Magnetic moments of Mg2Ni3B (P4332)

The starting structure is that of Li2Pt3B (P4332), with Pt replaced by Ni, and Li replaced by Mg.

Method
VASP relaxed the atoms and the lattice in PBE, with PBE PAW potentials (B, Mg, Ni_pv), a 520 eV cutoff, Gaussian smearing of 0.1 eV and 4×4×4 k-points along the computed cell's own vectors. The spins are collinear and spin–orbit coupling is left out, so no moment has an orbital part. An atom's moment is the part within a sphere round it, so the atoms' moments needn't add up to the cell's.

Computing times, on virtual CPUs of a shared Intel Xeon server
Method | k-points | Work | Runs | Total CPU time
PBE (VASP) | 4×4×4 | 1 cell of 24 atoms, relaxed | 4 | 1.9 h
A total includes any relaxation, mostly from another method's geometry, and further runs for band edges, spin states, other properties or references, whose cells and meshes can differ.

The PBE formation energy is against the pure elements, each relaxed by the same method, and has no fitted corrections. In a test on known compounds, such values lay typically 0.05 eV per atom from measured enthalpies, and over 0.18 in one case of ten. It doesn't show whether the crystal is stable against other compounds.

Structure
The crystal is cubic, P4332 (No. 212), with a = 6.539 Å. These and the sites are of the conventional cell, and the computed one has 24 atoms.

Element | Site | Position | Spin moment in PBE (μB)
B | 4b | 0.1250, 0.8750, 0.3750 | 0.00
Mg | 8c | 0.2697, 0.2697, 0.2697 | 0.00
Ni | 12d | 0.0875, 0.6250, 0.1625 | 0.00

Results
Property | Method and value
Net spin moment of the 24-atom cell | PBE gives 0.00 μB
Formation energy | PBE gives −0.240 eV/atom
Volume | PBE gives 11.65 Å³ per atom

In PBE the state given has no atom with a moment of 0.1 μB or more, and no gap or one of under 0.1 eV. Its spins started with sizes of 1.5 μB on Ni. The crystal was first relaxed from a start with parallel spins, and two other patterns of signs were then tried at that geometry. Both ended with much the same moments as the first. An order that wasn't tried may lie lower. The relaxation kept the symmetry of the atoms and their starting spins. Any distortions of under 0.02 Å were then averaged out.